Relaxed structures: CdGeP2

In CdGeP2, one Cd atom in 8 was replaced by Mg or Au. All runs used one cell of 32 atoms, in which the atoms and the lattice relaxed.

Mg substituting for Cd in CdGeP2 (I-42d), 1 in 8, relaxed in r2SCAN (VASP):
{"group": "I-4", "cell": {"a": 8.15, "c": 21.583}, "sites": [["Cd", "2b", 0, 0, 0.5], ["Cd", "2c", 0, 0.5, 0.25], ["Cd", "2d", 0, 0.5, 0.75], ["Cd", "8g", 0.2471, 0.7505, 0.1243], ["Ge", "4e", 0, 0, 0.2504], ["Ge", "4f", 0, 0.5, 0.5001], ["Ge", "8g", 0.2498, 0.7501, 0.3751], ["Mg", "2a", 0, 0, 0], ["P", "8g", 0.0161, 0.2671, 0.5628], ["P", "8g", 0.0164, 0.7665, 0.3129], ["P", "8g", 0.017, 0.7673, 0.8124], ["P", "8g", 0.0194, 0.2647, 0.061]]}

Mg substituting for Cd in CdGeP2 (I-42d), 1 in 8, relaxed in PBEsol (VASP):
{"group": "I-4", "cell": {"a": 8.099, "c": 21.585}, "sites": [["Cd", "2b", 0, 0, 0.5], ["Cd", "2c", 0, 0.5, 0.25], ["Cd", "2d", 0, 0.5, 0.75], ["Cd", "8g", 0.2469, 0.7507, 0.1242], ["Ge", "4e", 0, 0, 0.2503], ["Ge", "4f", 0, 0.5, 0.5001], ["Ge", "8g", 0.2494, 0.2494, 0.6251], ["Mg", "2a", 0, 0, 0], ["P", "8g", 0.0142, 0.765, 0.3128], ["P", "8g", 0.0143, 0.2653, 0.5627], ["P", "8g", 0.0154, 0.7655, 0.8125], ["P", "8g", 0.0183, 0.2642, 0.0614]]}

Au substituting for Cd in CdGeP2 (I-42d), 1 in 8, relaxed in r2SCAN (VASP):
{"group": "I-4", "cell": {"a": 8.148, "c": 21.431}, "sites": [["Au", "2a", 0, 0, 0], ["Cd", "2b", 0, 0, 0.5], ["Cd", "2c", 0, 0.5, 0.25], ["Cd", "2d", 0, 0.5, 0.75], ["Cd", "8g", 0.246, 0.7529, 0.1241], ["Ge", "4e", 0, 0, 0.2516], ["Ge", "4f", 0, 0.5, 0.5008], ["Ge", "8g", 0.246, 0.2483, 0.123], ["P", "8g", 0.0151, 0.2592, 0.0575], ["P", "8g", 0.0164, 0.267, 0.5631], ["P", "8g", 0.0171, 0.7644, 0.3143], ["P", "8g", 0.0181, 0.7682, 0.8121]]}

Au substituting for Cd in CdGeP2 (I-42d), 1 in 8, relaxed in PBEsol (VASP):
{"group": "I-4", "cell": {"a": 8.081, "c": 21.498}, "sites": [["Au", "2a", 0, 0, 0], ["Cd", "2b", 0, 0, 0.5], ["Cd", "2c", 0, 0.5, 0.25], ["Cd", "2d", 0, 0.5, 0.75], ["Cd", "8g", 0.2465, 0.7524, 0.1242], ["Ge", "4e", 0, 0, 0.2514], ["Ge", "4f", 0, 0.5, 0.5004], ["Ge", "8g", 0.2457, 0.2483, 0.1231], ["P", "8g", 0.013, 0.2568, 0.0579], ["P", "8g", 0.0149, 0.2654, 0.5629], ["P", "8g", 0.0155, 0.763, 0.3141], ["P", "8g", 0.0162, 0.7662, 0.8122]]}
